Computed properties of Ti2N (Pmmn)

This crystal was modelled from Mo2N (Pmmn) by replacing Mo by Ti.

r2SCAN: meta-GGA DFT (our DFT code), gave the structure
HSE06: hybrid DFT (our DFT code), relaxed for itself

Computing times, on virtual CPUs of a shared Intel Xeon server
Method | k-points | One run
r2SCAN (our DFT code) | 12×9×6 | 60 s on 1 CPU
r2SCAN+SOC (our DFT code) | 12×9×6 | 3.4 min on 1 CPU
HSE06 (our DFT code) | 10×7×5 | 72 s on 2 CPUs
HSEsol (our DFT code) | 10×7×5 | 89 s on 2 CPUs
One run is the wall time to compute the 6-atom cell from scratch, at fixed geometry with those k-points, plus any analysis of its bands, orbitals and charges, which differs between methods.

The plasma energy is the unscreened one, from the bands' slopes on the Fermi surface, which was sampled on a fine grid of its own, and not on the k-mesh. It is not the plasmon's energy, which is shifted by transitions between bands. Among metals that have been measured, Drude fits to optical data mostly come within 10% of such values for simple and noble metals. They are up to about 40% lower for transition metals and their compounds, and lower still for strongly correlated ones. The mean over directions is a root mean square. The product ρλ of resistivity and mean free path follows from the Fermi surface alone, which was sampled on a fine grid of its own, and not on the k-mesh. It assumes one mean free path λ for all electrons, and gives neither ρ nor λ by itself. The smaller it is, the less resistivity a thin film's or wire's surfaces add. As a guide to real films it is rough: among metals that have been measured, fits to resistivity against thickness match it for some, and are larger for most, at times tenfold. The mean over directions is a harmonic one. HSE06 tends to make a metal's bands too wide and its moments too large, so a GGA is often nearer to measurement.

{"space_group": "Pmmn (No. 59, origin choice 1)", "abc_angstrom": [3.016, 4.135, 6.001], "angles": [90, 90, 90], "sites": [["N", "2b", 0.5, 0, 0.3675], ["Ti", "2a", 0, 0, 0.1337], ["Ti", "2a", 0, 0, 0.6083]]}

Property | r2SCAN | HSE06
Formation energy (eV/atom) | −1.375 | −1.319
Volume per atom (Å³) | 12.47 | 12.30
Drude plasma energy (mean over directions), in eV | 3.63 | n/a
Resistivity times mean free path, ρλ (mean over directions), in 10⁻¹⁶ Ω m² | 11.5 | n/a

It has no band gap in r2SCAN, and the states at the Fermi level are mainly Ti d. It has none in HSE06 or HSEsol either.

A sample of this composition has been made, with a cell that fits P42/mnm (quoted by Ji et al., 2018).

At 0 K, PBEsol in our DFT code finds an imaginary vibration in a supercell of 180 atoms, which may only come from too few k-points, though PBEsol in the program VASP finds no imaginary vibration at the zone centre.